Relaxed structures: Hf4CN3

One point defect at a time was put into Hf4CN3: N vacancy (site 2 of 2); C-on-N antisite (site 2 of 2); Hf vacancy (next to 2 C and 4 N). The perfect cell has 32 atoms. Its lattice was held, and the atoms relaxed.

A neutral N vacancy (site 2 of 2) in Hf4CN3 (Cmmm), 32-atom cell, relaxed in PBE:
{"group": "C2/m", "cell": {"a": 11.208, "b": 12.942, "c": 6.473, "beta": 125.28}, "sites": [["C", "8j", 0.2498, 0.1248, 0.9993], ["Hf", "4i", 0.2428, 0, 0.744], ["Hf", "4i", 0.245, 0.5, 0.7491], ["Hf", "8j", 0.0008, 0.3726, 0.745], ["Hf", "8j", 0.0025, 0.1258, 0.7544], ["Hf", "8j", 0.2478, 0.2497, 0.2442], ["N", "2a", 0, 0, 0], ["N", "2c", 0, 0, 0.5], ["N", "2d", 0, 0.5, 0.5], ["N", "4g", 0, 0.2502, 0], ["N", "4h", 0, 0.2499, 0.5], ["N", "8j", 0.2487, 0.1252, 0.4977]]}

A neutral C-on-N antisite (site 2 of 2) in Hf4CN3 (Cmmm), 32-atom cell, relaxed in PBE:
{"group": "C2/m", "cell": {"a": 11.208, "b": 12.942, "c": 6.473, "beta": 125.28}, "sites": [["C", "2b", 0, 0.5, 0], ["C", "8j", 0.2494, 0.1254, 0.0002], ["Hf", "4i", 0.2471, 0.5, 0.2442], ["Hf", "4i", 0.2496, 0, 0.2458], ["Hf", "8j", 0.002, 0.376, 0.754], ["Hf", "8j", 0.0025, 0.1243, 0.7529], ["Hf", "8j", 0.2487, 0.2498, 0.7525], ["N", "2a", 0, 0, 0], ["N", "2c", 0, 0, 0.5], ["N", "2d", 0, 0.5, 0.5], ["N", "4g", 0, 0.249, 0], ["N", "4h", 0, 0.2487, 0.5], ["N", "8j", 0.249, 0.1257, 0.4982]]}

A neutral Hf vacancy (next to 2 C and 4 N) in Hf4CN3 (Cmmm), 32-atom cell, relaxed in PBE:
{"group": "Imm2", "cell": {"a": 9.15, "b": 12.942, "c": 6.473}, "sites": [["C", "4d", 0, 0.1292, 0.9932], ["C", "4d", 0, 0.376, 0.0019], ["Hf", "2a", 0, 0, 0.7517], ["Hf", "2b", 0, 0.5, 0.2488], ["Hf", "2b", 0, 0.5, 0.7534], ["Hf", "4d", 0, 0.2457, 0.2461], ["Hf", "4d", 0, 0.2541, 0.7512], ["Hf", "8e", 0.2415, 0.1223, 0.0034], ["Hf", "8e", 0.2452, 0.1224, 0.4961], ["N", "4c", 0.2426, 0.5, 0.7499], ["N", "4c", 0.2492, 0, 0.7498], ["N", "4d", 0, 0.1322, 0.5089], ["N", "4d", 0, 0.3761, 0.5005], ["N", "8e", 0.2495, 0.2499, 0.2498]]}
